Computed properties of CuInW2S8 (C2/c)

CuInW2S8 was built from CuInW2O8 (C2/c) by replacing O by S.

How was it computed?
PBEsol: plane-wave DFT (GPAW), gave the structure
HSE06: hybrid DFT (VASP), at the PBEsol geometry
PET-MAD-S 1.6: machine-learned potential, relaxed for itself
r2SCAN: meta-GGA DFT (VASP), at the PBEsol geometry

Computing times, on virtual CPUs of a shared Intel Xeon server
Method | k-points | One run
PBEsol (GPAW) | 4×4×5 | 12 min on 8 CPUs
r2SCAN (VASP) | 4×4×5 | not given
HSE06 (VASP) | 2×2×3 | not given
PET-MAD-S 1.6 | n/a | under 1 s on 1 CPU
One run is the wall time to compute the 24-atom cell from scratch, at fixed geometry with those k-points, plus any analysis of its bands, orbitals and charges, which differs between methods.

An atom moved by 1.2 Å as the cell relaxed, so its bonds may not be those that it was built with. The cell's proportions changed by 22% as it relaxed. Spin-orbit coupling is left out of the properties listed below, though the crystal holds W. The formation energy's elemental references include the S8 molecule.

Where are the atoms?
Monoclinic, C2/c (No. 15), with a = 11.481 Å, b = 15.577 Å, c = 5.857 Å, β = 100.2°
S 8f (0.1090, 0.1688, 0.087), 8f (0.1272, 0.6822, 0.044), 8f (0.3572, 0.0367, 0.030), 8f (0.1376, 0.0478, 0.603)
Cu 4e (0, 0.1247, 3/4)
In 4e (0, 0.4130, 1/4)
W 8f (0.2343, 0.0852, 0.306)

In has 6 S at 2.53 to 2.70 Å; Cu has 4 S at 2.25 to 2.27 Å; W has 6 S at 2.18 to 2.58 Å.

What does the calculation predict?
Band gap (eV): PBEsol gives 0.31, HSE06 gives 0.97, r2SCAN gives 0.51
Formation energy (eV/atom): PBEsol gives −0.382
Volume per atom (Å³): PBEsol gives 21.48, PET-MAD-S 1.6 gives 21.98
Bulk modulus (GPa): PET-MAD-S 1.6 gives 34
Harmonic-mean electron mass (m_e): PBEsol gives 0.430, r2SCAN gives 0.476

In PBEsol the gap is indirect; the valence edge is mainly S p; the conduction edge is mainly W d and S p.

What is known of its stability?
At 0 K, PET-MAD-S 1.6 finds no imaginary vibration in a supercell of 48 atoms.